Relaxed structures: Ti3MoRuCo

Biaxial strain was applied to Ti3MoRuCo in the (001) plane. Positive strain is tensile. The atoms and the rest of the lattice relaxed, so that the only stress is the imposed one.

Ti3MoRuCo (P4mm), -1% biaxial strain in the (001) plane, spin-polarized, relaxed in PBE (VASP):
{"group": "P4mm", "cell": {"a": 3.047, "c": 9.293}, "sites": [["Co", "1b", 0.5, 0.5, 0.8279], ["Mo", "1b", 0.5, 0.5, 0.1623], ["Ru", "1b", 0.5, 0.5, 0.5098], ["Ti", "1a", 0, 0, 0.3371], ["Ti", "1a", 0, 0, 0.6714], ["Ti", "1a", 0, 0, 0.9916]]}

Ti3MoRuCo (P4mm), -0.5% biaxial strain in the (001) plane, spin-polarized, relaxed in PBE (VASP):
{"group": "P4mm", "cell": {"a": 3.063, "c": 9.259}, "sites": [["Co", "1b", 0.5, 0.5, 0.828], ["Mo", "1b", 0.5, 0.5, 0.1622], ["Ru", "1b", 0.5, 0.5, 0.5097], ["Ti", "1a", 0, 0, 0.3369], ["Ti", "1a", 0, 0, 0.6713], ["Ti", "1a", 0, 0, 0.9919]]}

Ti3MoRuCo (P4mm), +0.5% biaxial strain in the (001) plane, spin-polarized, relaxed in PBE (VASP):
{"group": "P4mm", "cell": {"a": 3.093, "c": 9.195}, "sites": [["Co", "1b", 0.5, 0.5, 0.8281], ["Mo", "1b", 0.5, 0.5, 0.1621], ["Ru", "1b", 0.5, 0.5, 0.5097], ["Ti", "1a", 0, 0, 0.3364], ["Ti", "1a", 0, 0, 0.671], ["Ti", "1a", 0, 0, 0.9927]]}

Ti3MoRuCo (P4mm), +1% biaxial strain in the (001) plane, spin-polarized, relaxed in PBE (VASP):
{"group": "P4mm", "cell": {"a": 3.109, "c": 9.164}, "sites": [["Co", "1b", 0.5, 0.5, 0.8283], ["Mo", "1b", 0.5, 0.5, 0.162], ["Ru", "1b", 0.5, 0.5, 0.5096], ["Ti", "1a", 0, 0, 0.3362], ["Ti", "1a", 0, 0, 0.6709], ["Ti", "1a", 0, 0, 0.993]]}

Ti3MoRuCo (P4mm), +1% biaxial strain in the (001) plane, other dimensions held, spin-polarized, relaxed in PBE (VASP):
{"group": "P4mm", "cell": {"a": 3.109, "c": 9.227}, "sites": [["Co", "1b", 0.5, 0.5, 0.8281], ["Mo", "1b", 0.5, 0.5, 0.1622], ["Ru", "1b", 0.5, 0.5, 0.5097], ["Ti", "1a", 0, 0, 0.3363], ["Ti", "1a", 0, 0, 0.6706], ["Ti", "1a", 0, 0, 0.993]]}
